Computed properties of Ba2Cu2In (Immm)

Ba2Cu2In was modelled from Ba2Ag2In (Immm) by replacing Ag by Cu.

How was it computed?
r2SCAN: meta-GGA DFT (our DFT code), gave the structure
HSE06: hybrid DFT (our DFT code), relaxed for itself

Computing times, on virtual CPUs of a shared AMD EPYC server
Method | k-points | One run
r2SCAN (our DFT code) | 10×10×10 | 2.8 min on 1 CPU
r2SCAN+SOC (our DFT code) | 10×10×10 | 97 s on 4 CPUs
HSE06 (our DFT code) | 8×8×8 | 49 s on 8 CPUs
HSEsol (our DFT code) | 8×8×8 | 63 s on 8 CPUs
One run is the wall time to compute the 5-atom cell from scratch, at fixed geometry with those k-points, plus any analysis of its bands, orbitals and charges, which differs between methods.

The plasma energy is the unscreened one, from the bands' slopes on the Fermi surface, which was sampled on a fine grid of its own, and not on the k-mesh. It is not the plasmon's energy, which is shifted by transitions between bands. Among metals that have been measured, Drude fits to optical data mostly come within 10% of such values for simple and noble metals. They are up to about 40% lower for transition metals and their compounds, and lower still for strongly correlated ones. The mean over directions is a root mean square. The product ρλ of resistivity and mean free path follows from the Fermi surface alone, which was sampled on a fine grid of its own, and not on the k-mesh. It assumes one mean free path λ for all electrons, and gives neither ρ nor λ by itself. The smaller it is, the less resistivity a thin film's or wire's surfaces add. As a guide to real films it is rough: among metals that have been measured, fits to resistivity against thickness match it for some, and are larger for most, at times tenfold. The mean over directions is a harmonic one. HSE06 tends to make a metal's bands too wide and its moments too large, so a GGA is often nearer to measurement.

Where are the atoms?
data_Ba2Cu2In
_symmetry_space_group_name_H-M 'Immm'
_symmetry_Int_Tables_number 71
_cell_length_a 4.677
_cell_length_b 6.038
_cell_length_c 9.993
_cell_angle_alpha 90
_cell_angle_beta 90
_cell_angle_gamma 90
loop_
_atom_site_label
_atom_site_fract_x
_atom_site_fract_y
_atom_site_fract_z
Cu1 0 0.2792 0
In1 0.5 0 0
Ba1 0 0 0.299

What is known of its stability?
At 0 K, PBEsol in our DFT code finds an imaginary vibration in a supercell of 320 atoms, which may only come from too few k-points, though PBEsol in the program GPAW finds no imaginary vibration at the zone centre.

What does the calculation predict?
Property | Method and value
Formation energy (eV/atom) | r2SCAN gives −0.162, HSE06 gives −0.194
Volume per atom (Å³) | r2SCAN gives 28.22, HSE06 gives 30.57
Drude plasma energy (mean over directions), in eV | r2SCAN gives 3.48
Resistivity times mean free path, ρλ (mean over directions), in 10⁻¹⁶ Ω m² | r2SCAN gives 18.7

It has no band gap in r2SCAN. It has none in HSE06 or HSEsol either.